Relaxed structures: Ta2WMo6

Films of Ta2WMo6 were cut with (001), (100) or (110) faces. Each has the bulk's composition, and bare surfaces. Indices refer to the conventional cell of the ordered crystal (C2/m). The in-plane lattice was held at the bulk's, and all atoms relaxed.

The (001) surface of Ta2WMo6 (C2/m), 9.8 Å film, relaxed in r2SCAN:
18
Lattice="4.4922 0 0 -2.2461 6.5707 0 0 0 22.1876" pbc="T T F"
Ta 0 0.378 6.732
Mo 0 3.123 7.212
Mo 0 5.808 7.672
Mo 2.246 1.946 8.066
W 2.246 4.628 8.55
Mo 0 0.757 9.217
Mo 0 3.477 9.699
Mo 0 6.18 10.23
Ta 2.246 2.317 10.783
Ta 2.246 5.042 11.405
Mo 0 1.18 11.958
Mo 0 3.883 12.489
Mo 2.246 0.031 12.971
W 2.246 2.731 13.638
Mo 2.246 5.413 14.122
Mo 0 1.551 14.515
Mo 0 4.236 14.975
Ta 2.246 0.41 15.455

The (001) surface of Ta2WMo6 (C2/m), 9.8 Å film, relaxed in PBEsol:
18
Lattice="4.4633 0 0 -2.2316 6.5276 0 0 0 22.1876" pbc="T T F"
Ta 0 0.385 6.751
Mo 0 3.101 7.242
Mo 0 5.775 7.687
Mo 2.232 1.931 8.086
W 2.232 4.6 8.562
Mo 0 0.755 9.23
Mo 0 3.452 9.713
Mo 0 6.141 10.237
Ta 2.232 2.304 10.79
Ta 2.232 5.007 11.398
Mo 0 1.17 11.95
Mo 0 3.859 12.475
Mo 2.232 0.029 12.957
W 2.232 2.711 13.626
Mo 2.232 5.38 14.102
Mo 0 1.536 14.501
Mo 0 4.21 14.946
Ta 2.232 0.398 15.436

The (100) surface of Ta2WMo6 (C2/m), 12.2 Å film, relaxed in r2SCAN:
18
Lattice="4.4922 0 0 0 5.2786 0 0 0 24.488" pbc="T T F"
Mo 2.246 2.038 6.7
Mo 0 3.29 7.286
Ta 2.246 4.824 7.795
Mo 0 0.95 8.484
W 2.246 2.406 9.179
Mo 0 3.822 9.832
Ta 2.246 5.256 10.555
Mo 0 1.458 11.217
Mo 2.246 2.848 11.905
Mo 0 4.348 12.583
Mo 2.246 0.459 13.271
Ta 0 1.94 13.933
Mo 2.246 3.373 14.656
W 0 4.79 15.309
Mo 2.246 0.966 16.004
Ta 0 2.372 16.693
Mo 2.246 3.905 17.202
Mo 0 5.158 17.788

The (100) surface of Ta2WMo6 (C2/m), 12.2 Å film, relaxed in PBEsol:
18
Lattice="4.4633 0 0 0 5.2449 0 0 0 24.488" pbc="T T F"
Mo 2.232 2.02 6.734
Mo 0 3.262 7.319
Ta 2.232 4.793 7.818
Mo 0 0.941 8.506
W 2.232 2.39 9.206
Mo 0 3.801 9.854
Ta 2.232 5.225 10.566
Mo 0 1.448 11.224
Mo 2.232 2.834 11.906
Mo 0 4.316 12.582
Mo 2.232 0.457 13.264
Ta 0 1.924 13.922
Mo 2.232 3.349 14.634
W 0 4.759 15.282
Mo 2.232 0.964 15.982
Ta 0 2.356 16.67
Mo 2.232 3.887 17.169
Mo 0 5.129 17.754

The (110) surface of Ta2WMo6 (C2/m), 8.4 Å film, relaxed in r2SCAN:
18
Lattice="5.2786 -0.0001 0 -2.3987 6.5165 0 0 0 20.921" pbc="T T F"
Mo 1.341 0.014 6.681
Mo 2.057 5.426 7.082
Mo -0.39 4.123 7.498
Ta 2.461 2.878 7.829
W 0.02 1.542 8.359
Ta 2.859 0.257 8.799
Mo -1.958 5.497 9.32
Mo 0.943 4.232 9.735
Mo 3.837 2.937 10.23
Mo 1.441 1.709 10.691
Mo 4.336 0.414 11.186
Mo -0.441 5.665 11.601
Ta 2.419 4.389 12.122
W -0.02 3.103 12.562
Ta 2.817 1.767 13.092
Mo 0.39 0.523 13.423
Mo 0.823 5.736 13.839
Mo -1.341 4.632 14.24

The (110) surface of Ta2WMo6 (C2/m), 8.4 Å film, relaxed in PBEsol:
18
Lattice="5.2449 -0.0001 0 -2.3832 6.4738 0 0 0 20.921" pbc="T T F"
Mo 1.332 0.007 6.712
Mo 2.024 5.393 7.1
Mo -0.398 4.099 7.517
Ta 2.437 2.86 7.841
W 0.015 1.536 8.372
Ta 2.843 0.26 8.817
Mo -1.94 5.462 9.327
Mo 0.942 4.203 9.741
Mo 3.815 2.92 10.232
Mo 1.43 1.696 10.689
Mo 4.303 0.412 11.18
Mo -0.443 5.627 11.594
Ta 2.402 4.355 12.104
W -0.015 3.08 12.549
Ta 2.808 1.755 13.08
Mo 0.398 0.517 13.404
Mo 0.838 5.696 13.821
Mo -1.332 4.608 14.209
